Relaxed structures: Sr2CaTi2O7

A uniaxial stress strained Sr2CaTi2O7 along [001]. Positive strain is tensile. The atoms and the rest of the lattice relaxed, so that the only stress is the imposed one.

Sr2CaTi2O7 (I4mm), -0.75% uniaxial strain along [001], relaxed in PBE (VASP):
{"group": "I4mm", "cell": {"a": 3.929, "c": 20.003}, "sites": [["Ca", "2a", 0, 0, 0.6836], ["O", "2a", 0, 0, 0.1956], ["O", "2a", 0, 0, 0.8011], ["O", "2a", 0, 0, 0.9999], ["O", "4b", 0, 0.5, 0.0996], ["O", "4b", 0, 0.5, 0.4023], ["Sr", "2a", 0, 0, 0.3143], ["Sr", "2a", 0, 0, 0.5003], ["Ti", "2a", 0, 0, 0.1007], ["Ti", "2a", 0, 0, 0.9006]]}

Sr2CaTi2O7 (I4mm), +0.75% uniaxial strain along [001], relaxed in PBE (VASP):
{"group": "I4mm", "cell": {"a": 3.913, "c": 20.305}, "sites": [["Ca", "2a", 0, 0, 0.6839], ["O", "2a", 0, 0, 0.195], ["O", "2a", 0, 0, 0.8018], ["O", "2a", 0, 0, 0.9999], ["O", "4b", 0, 0.5, 0.0996], ["O", "4b", 0, 0.5, 0.4023], ["Sr", "2a", 0, 0, 0.3137], ["Sr", "2a", 0, 0, 0.5002], ["Ti", "2a", 0, 0, 0.1007], ["Ti", "2a", 0, 0, 0.901]]}

Sr2CaTi2O7 (I4mm), +1.5% uniaxial strain along [001], relaxed in PBE (VASP):
{"group": "I4mm", "cell": {"a": 3.906, "c": 20.456}, "sites": [["Ca", "2a", 0, 0, 0.684], ["O", "2a", 0, 0, 0.1947], ["O", "2a", 0, 0, 0.8021], ["O", "2a", 0, 0, 0.9999], ["O", "4b", 0, 0.5, 0.0996], ["O", "4b", 0, 0.5, 0.4023], ["Sr", "2a", 0, 0, 0.3134], ["Sr", "2a", 0, 0, 0.5002], ["Ti", "2a", 0, 0, 0.1007], ["Ti", "2a", 0, 0, 0.9011]]}

Sr2CaTi2O7 (I4mm), +1.5% uniaxial strain along [001], other dimensions held, relaxed in PBE (VASP):
{"group": "I4mm", "cell": {"a": 3.921, "c": 20.456}, "sites": [["Ca", "2a", 0, 0, 0.6838], ["O", "2a", 0, 0, 0.1946], ["O", "2a", 0, 0, 0.8023], ["O", "2a", 0, 0, 0.9999], ["O", "4b", 0, 0.5, 0.0997], ["O", "4b", 0, 0.5, 0.4023], ["Sr", "2a", 0, 0, 0.3136], ["Sr", "2a", 0, 0, 0.5001], ["Ti", "2a", 0, 0, 0.1007], ["Ti", "2a", 0, 0, 0.9011]]}
